Computed properties of KSc2TaO6 (P4mm)

The starting structure is that of KLaAlTaO6 (P4mm), with La replaced by Sc and Al replaced by Sc.

We optimised the atoms and lattice with plane-wave PBE in VASP, keeping the symmetry. We then ran the hybrid HSEsol (our DFT code) on the result. For comparison we relaxed it with the machine-learned potential MACE-MPA-0 and r2SCAN (our DFT code).

Computing times, on virtual CPUs of a shared Intel Xeon (Granite Rapids) server
Method | k-points | One run
PBE (VASP) | 7×7×4 | not given
r2SCAN (our DFT code) | 7×7×4 | 32 s on 1 CPU
HSEsol (our DFT code) | 4×4×2 | 3.5 min on 1 CPU
MACE-MPA-0 | n/a | under 1 s on 1 CPU
One run is the wall time to compute the 10-atom cell from scratch, at fixed geometry with those k-points, plus any analysis of its bands, orbitals and charges, which differs between methods.

A machine-learned potential finds that this structure, once disturbed, distorts and gains at least 143 meV per atom.

The crystal is tetragonal (P4mm). Its primitive cell in extended XYZ format, in Å:
10
Lattice="3.9658 0 0 0 3.9658 0 0 0 8.3743" pbc="T T T"
O 0 1.983 0.002
O 0 0 2.073
O 1.983 0 0.002
O 0 1.983 4.639
O 1.983 0 4.639
O 0 0 6.41
K 1.983 1.983 1.916
Sc 0 0 4.049
Sc 1.983 1.983 5.628
Ta 0 0 8.326

K has 8 O at 2.76 to 2.81 Å; Ta has 6 O at 1.92 to 2.12 Å.

Property | PBE | HSEsol | MACE-MPA-0 | r2SCAN
Band gap (eV) | 1.93 | 3.50 | n/a | 2.49
Formation energy (eV/atom) | −2.864 | n/a | −3.011 | −3.127
Volume per atom (Å³) | 13.17 | n/a | 13.31 | 12.78

In PBE the valence edge is mainly O p; the conduction edge is mainly Sc d.

At 0 K, MACE-MPA-0 finds it unstable, with imaginary vibration at the zone centre (down to 120i cm⁻¹).